Magnetic moments of RbKMn4As4 (Cmmm)

The starting structure is that of KBaFe4As4 (Cmmm), with Fe replaced by Mn, and Ba replaced by Rb.

VASP relaxed the atoms and the lattice in PBE, with PBE PAW potentials (K_sv, Mn_pv, As, Rb_sv), a 520 eV cutoff, Gaussian smearing of 0.1 eV and 5×5×5 k-points along the computed cell's own vectors. The spins are collinear and spin–orbit coupling is left out, so no moment has an orbital part. An atom's moment is the part within a sphere round it, so the atoms' moments needn't add up to the cell's. In a test, such moments on V to Ni lay typically 0.2 to 0.4 μB from measured ordered moments. In a test, a search of spin orders like the one below ended with antiparallel spins for three in four known antiferromagnets, and with parallel ones for seven in eight ferromagnets.

Computing times, on virtual CPUs of a shared server
Method | k-points | Work | Runs | Total CPU time
PBE (VASP) | 5×5×5 | 1 cell of 10 atoms, relaxed | 12 | 3.2 h
A total includes any relaxation, mostly from another method's geometry, and further runs for band edges, spin states, other properties or references, whose cells and meshes can differ.

The PBE formation energy is against the pure elements, each relaxed by the same method, and has no fitted corrections. In a test on known compounds, such values lay typically 0.05 eV per atom from measured enthalpies, and over 0.18 in one case of ten. It doesn't show whether the crystal is stable against other compounds.

The crystal is orthorhombic (Cmmm). Its 10-atom cell in fractional coordinates:
a, b, c = 7.737, 7.737, 5.644 Å; α, β, γ = 90°, 90°, 137.21°
K 0 0 0
Mn 0.5 0 0.7502
Mn 0 0.5 0.2498
Mn 0 0.5 0.7502
Mn 0.5 0 0.2498
As 0.65 0.35 0
As 0.1501 0.8499 0.5
As 0.8499 0.1501 0.5
As 0.35 0.65 0
Rb 0.5 0.5 0.5

Spin moments in μB, in the same order of atoms:
PBE: 0.00 3.08 3.08 −3.08 −3.08 0.00 0.00 0.00 0.00 0.00

Property | Method and value
Net spin moment of the 10-atom cell | PBE gives 0.00 μB
Formation energy | PBE gives −0.350 eV/atom
Volume | PBE gives 22.95 Å³ per atom

In PBE the state given has antiparallel spins that cancel, and no gap or one of under 0.1 eV. Its spins started with sizes of 4 μB on Mn. The crystal was first relaxed from a start with parallel spins, and two other patterns of signs were then tried at that geometry. The lower lay 50 meV per atom of Mn below the first state, so it was relaxed in its turn and is the one given. The first had parallel spins, with a net moment of 7.55 μB for this cell. An order that wasn't tried may lie lower. The relaxation kept the symmetry of the atoms and their starting spins. Any distortions of under 0.02 Å were then averaged out.